Relaxed structures: Mo4S7Se

A uniaxial stress strained Mo4S7Se along [010]. Positive strain is tensile. Indices refer to the conventional cell of the ordered crystal (Pm). On the hexagonal axes of the simpler crystal in which S and Se aren't told apart, [010] is of the type <11-20>. The atoms and the rest of the lattice relaxed, so that the only stress is the imposed one.

Mo4S7Se (Pm), +0.75% uniaxial strain along [010], relaxed in PBE+D3(BJ) (VASP):
{"group": "Pm", "cell": {"a": 5.468, "b": 3.187, "c": 12.161, "beta": 90.01}, "sites": [["Mo", "1a", 0.3337, 0, 0.7485], ["Mo", "1a", 0.669, 0, 0.2541], ["Mo", "1b", 0.1639, 0.5, 0.2542], ["Mo", "1b", 0.8334, 0.5, 0.7482], ["S", "1a", 0.333, 0, 0.3805], ["S", "1a", 0.6672, 0, 0.6202], ["S", "1a", 0.6683, 0, 0.8765], ["S", "1b", 0.1669, 0.5, 0.8762], ["S", "1b", 0.1676, 0.5, 0.6203], ["S", "1b", 0.8321, 0.5, 0.3828], ["S", "1b", 0.8325, 0.5, 0.126], ["Se", "1a", 0.3325, 0, 0.1124]]}

Mo4S7Se (Pm), +1.5% uniaxial strain along [010], relaxed in PBE+D3(BJ) (VASP):
{"group": "Pm", "cell": {"a": 5.458, "b": 3.211, "c": 12.148, "beta": 90.01}, "sites": [["Mo", "1a", 0.334, 0, 0.7485], ["Mo", "1a", 0.6687, 0, 0.2541], ["Mo", "1b", 0.1636, 0.5, 0.2542], ["Mo", "1b", 0.8337, 0.5, 0.7482], ["S", "1a", 0.3321, 0, 0.3804], ["S", "1a", 0.668, 0, 0.6203], ["S", "1a", 0.6691, 0, 0.8764], ["S", "1b", 0.1677, 0.5, 0.8761], ["S", "1b", 0.1685, 0.5, 0.6204], ["S", "1b", 0.8312, 0.5, 0.3826], ["S", "1b", 0.8316, 0.5, 0.1262], ["Se", "1a", 0.3316, 0, 0.1125]]}

Mo4S7Se (Pm), +2.25% uniaxial strain along [010], relaxed in PBE+D3(BJ) (VASP):
{"group": "Pm", "cell": {"a": 5.448, "b": 3.235, "c": 12.136, "beta": 90.01}, "sites": [["Mo", "1a", 0.3349, 0, 0.7485], ["Mo", "1a", 0.6679, 0, 0.2541], ["Mo", "1b", 0.1627, 0.5, 0.2542], ["Mo", "1b", 0.8346, 0.5, 0.7482], ["S", "1a", 0.3306, 0, 0.3803], ["S", "1a", 0.6696, 0, 0.6204], ["S", "1a", 0.6705, 0, 0.8763], ["S", "1b", 0.1692, 0.5, 0.876], ["S", "1b", 0.17, 0.5, 0.6205], ["S", "1b", 0.8297, 0.5, 0.3825], ["S", "1b", 0.8302, 0.5, 0.1263], ["Se", "1a", 0.3302, 0, 0.1126]]}

Mo4S7Se (Pm), +2.25% uniaxial strain along [010], other dimensions held, relaxed in PBE+D3(BJ) (VASP):
{"group": "Pm", "cell": {"a": 5.477, "b": 3.235, "c": 12.174, "beta": 90.02}, "sites": [["Mo", "1a", 0.3345, 0, 0.7485], ["Mo", "1a", 0.6683, 0, 0.2541], ["Mo", "1b", 0.163, 0.5, 0.2542], ["Mo", "1b", 0.8342, 0.5, 0.7483], ["S", "1a", 0.3314, 0, 0.3796], ["S", "1a", 0.6688, 0, 0.621], ["S", "1a", 0.6698, 0, 0.8757], ["S", "1b", 0.1685, 0.5, 0.8755], ["S", "1b", 0.1692, 0.5, 0.6211], ["S", "1b", 0.8305, 0.5, 0.382], ["S", "1b", 0.8309, 0.5, 0.1269], ["Se", "1a", 0.3309, 0, 0.1132]]}
